Relaxed structures: CaRu2P2

One point defect at a time was put into CaRu2P2: Ca vacancy; Ru vacancy; C interstitial. The perfect cell has 25 atoms. Its lattice was held, and the atoms relaxed.

CaRu2P2 (I4/mmm), relaxed in r2SCAN+rVV10:
{"group": "I4/mmm", "cell": {"a": 4.04, "c": 9.746}, "sites": [["Ca", "2a", 0, 0, 0], ["P", "4e", 0, 0, 0.3672], ["Ru", "4d", 0, 0.5, 0.25]]}

A neutral Ca vacancy in CaRu2P2 (I4/mmm), 25-atom cell, relaxed in r2SCAN:
{"group": "I4/m", "cell": {"a": 9.047, "c": 9.845}, "sites": [["Ca", "8h", 0.1032, 0.6974, 0.5], ["P", "4e", 0, 0, 0.3653], ["P", "16i", 0.1005, 0.7011, 0.1353], ["Ru", "4d", 0, 0.5, 0.25], ["Ru", "16i", 0.0995, 0.2, 0.2513]]}

A neutral Ca vacancy in CaRu2P2 (I4/mmm), 25-atom cell, relaxed in PBEsol:
{"group": "I4/m", "cell": {"a": 9.012, "c": 9.64}, "sites": [["Ca", "8h", 0.1023, 0.6978, 0.5], ["P", "4e", 0, 0, 0.3687], ["P", "16i", 0.1004, 0.7014, 0.1318], ["Ru", "4d", 0, 0.5, 0.25], ["Ru", "16i", 0.0995, 0.2, 0.2512]]}

A neutral Ca vacancy in CaRu2P2 (I4/mmm), 25-atom cell, relaxed in r2SCAN+rVV10:
{"group": "I4/m", "cell": {"a": 9.034, "c": 9.746}, "sites": [["Ca", "8h", 0.1028, 0.6977, 0.5], ["P", "4e", 0, 0, 0.3666], ["P", "16i", 0.1006, 0.7011, 0.1337], ["Ru", "4d", 0, 0.5, 0.25], ["Ru", "16i", 0.0995, 0.2, 0.251]]}

A neutral Ru vacancy in CaRu2P2 (I4/mmm), 25-atom cell, relaxed in r2SCAN:
{"group": "I-4", "cell": {"a": 9.047, "c": 9.845}, "sites": [["Ca", "2a", 0, 0, 0], ["Ca", "8g", 0.0999, 0.6912, 0.495], ["P", "4e", 0, 0, 0.3733], ["P", "8g", 0.0972, 0.6972, 0.1441], ["P", "8g", 0.098, 0.7014, 0.8646], ["Ru", "2d", 0, 0.5, 0.75], ["Ru", "8g", 0.1003, 0.1968, 0.254], ["Ru", "8g", 0.1024, 0.1995, 0.7476]]}

A neutral Ru vacancy in CaRu2P2 (I4/mmm), 25-atom cell, relaxed in PBEsol:
{"group": "I-4", "cell": {"a": 9.012, "c": 9.64}, "sites": [["Ca", "2a", 0, 0, 0], ["Ca", "8g", 0.0993, 0.6926, 0.4951], ["P", "4e", 0, 0, 0.3741], ["P", "8g", 0.0973, 0.6959, 0.1404], ["P", "8g", 0.0982, 0.7007, 0.8692], ["Ru", "2d", 0, 0.5, 0.75], ["Ru", "8g", 0.1006, 0.1965, 0.2525], ["Ru", "8g", 0.1024, 0.1999, 0.7488]]}

A neutral Ru vacancy in CaRu2P2 (I4/mmm), 25-atom cell, relaxed in r2SCAN+rVV10:
{"group": "I-4", "cell": {"a": 9.034, "c": 9.746}, "sites": [["Ca", "2a", 0, 0, 0], ["Ca", "8g", 0.0996, 0.6917, 0.495], ["P", "4e", 0, 0, 0.3738], ["P", "8g", 0.0973, 0.6967, 0.1424], ["P", "8g", 0.0982, 0.7011, 0.8664], ["Ru", "2d", 0, 0.5, 0.75], ["Ru", "8g", 0.1004, 0.1967, 0.2534], ["Ru", "8g", 0.1023, 0.1997, 0.7481]]}

A neutral C interstitial in CaRu2P2 (I4/mmm), 25-atom cell, relaxed in r2SCAN:
26
Lattice="6.069 -2.023 4.9225 2.023 6.069 4.9225 -6.069 2.023 4.9225" pbc="T T T"
Ru 2.095 -0.047 2.635
Ru 0.026 2.023 2.635
Ca 2.096 2.023 4.932
Ca -2.103 2.147 4.932
P 4.178 -0.047 6.195
P 0.014 4.093 6.195
P 4.166 4.105 6.195
P -3.973 4.046 6.589
Ru 2.095 -0.047 7.229
Ru 0.026 2.023 7.229
Ru 4.166 2.023 7.229
Ru 2.096 4.093 7.229
Ru 0.073 6.069 7.393
Ru -1.903 4.046 7.557
P 2.096 2.023 8.197
P -1.891 1.976 8.591
P 6.083 2.07 8.591
P 2.049 6.01 8.592
P -1.903 6.128 8.591
Ca 0.197 0.153 9.854
C 2.096 2.023 9.854
Ca 0.225 3.921 9.854
Ca 3.994 3.893 9.854
P 2.049 6.01 11.117
Ru 0.073 6.069 12.316
Ru 2.096 4.093 12.48

A neutral C interstitial in CaRu2P2 (I4/mmm), 25-atom cell, relaxed in PBEsol:
26
Lattice="6.0457 -2.0152 4.8202 2.0152 6.0457 4.8202 -6.0457 2.0152 4.8202" pbc="T T T"
Ru 2.087 -0.055 2.592
Ru 0.017 2.016 2.592
Ca 2.088 2.015 4.83
Ca -2.111 2.155 4.83
P 4.162 -0.052 6.033
P 0.013 4.083 6.033
P 4.155 4.09 6.033
P -3.958 4.031 6.481
Ru 2.087 -0.055 7.067
Ru 0.017 2.016 7.067
Ru 4.158 2.014 7.067
Ru 2.089 4.086 7.067
Ru 0.072 6.046 7.24
Ru -1.888 4.029 7.413
P 2.088 2.015 7.998
P -1.884 1.963 8.447
P 6.059 2.068 8.447
P 2.035 5.987 8.447
P -1.891 6.105 8.447
Ca 0.212 0.168 9.65
C 2.088 2.014 9.65
Ca 0.241 3.891 9.65
Ca 3.963 3.862 9.65
P 2.035 5.987 10.853
Ru 0.072 6.046 12.06
Ru 2.089 4.086 12.233

A neutral C interstitial in CaRu2P2 (I4/mmm), 25-atom cell, relaxed in r2SCAN+rVV10:
{"group": "I4/m", "cell": {"a": 9.034, "c": 9.746}, "sites": [["C", "2b", 0, 0, 0.5], ["Ca", "2a", 0, 0, 0], ["Ca", "8h", 0.0909, 0.7207, 0.5], ["P", "4e", 0, 0, 0.3305], ["P", "16i", 0.1033, 0.6922, 0.1266], ["Ru", "4d", 0, 0.5, 0.25], ["Ru", "16i", 0.1026, 0.205, 0.2327]]}
